Relaxed structures: CoNi3GeSi3

Hydrostatic pressure was applied to CoNi3GeSi3. The atoms and the lattice relaxed at each pressure.

CoNi3GeSi3 (Pm), at 1.5 GPa, relaxed in PBEsol:
{"group": "Pm", "cell": {"a": 5.185, "b": 3.248, "c": 5.669, "beta": 90.09}, "sites": [["Co", "1b", 0.4948, 0.5, 0.6874], ["Ge", "1b", 0.319, 0.5, 0.0778], ["Ni", "1a", 0.5137, 0, 0.3162], ["Ni", "1a", 0.9973, 0, 0.1931], ["Ni", "1b", 0.988, 0.5, 0.8057], ["Si", "1a", 0.1913, 0, 0.5814], ["Si", "1a", 0.6803, 0, 0.9133], ["Si", "1b", 0.8156, 0.5, 0.4251]]}

CoNi3GeSi3 (Pm), at 3 GPa, relaxed in PBEsol:
{"group": "Pm", "cell": {"a": 5.175, "b": 3.238, "c": 5.653, "beta": 90.09}, "sites": [["Co", "1b", 0.4945, 0.5, 0.6872], ["Ge", "1b", 0.3193, 0.5, 0.0779], ["Ni", "1a", 0.514, 0, 0.3164], ["Ni", "1a", 0.9976, 0, 0.1927], ["Ni", "1b", 0.9877, 0.5, 0.8061], ["Si", "1a", 0.1909, 0, 0.5814], ["Si", "1a", 0.68, 0, 0.9133], ["Si", "1b", 0.8159, 0.5, 0.425]]}

CoNi3GeSi3 (Pm), at 6 GPa, relaxed in PBEsol:
{"group": "Pm", "cell": {"a": 5.155, "b": 3.221, "c": 5.622, "beta": 90.08}, "sites": [["Co", "1b", 0.494, 0.5, 0.6867], ["Ge", "1b", 0.3198, 0.5, 0.0781], ["Ni", "1a", 0.5145, 0, 0.3167], ["Ni", "1a", 0.9981, 0, 0.1921], ["Ni", "1b", 0.9873, 0.5, 0.8068], ["Si", "1a", 0.1902, 0, 0.5813], ["Si", "1a", 0.6794, 0, 0.9133], ["Si", "1b", 0.8166, 0.5, 0.425]]}
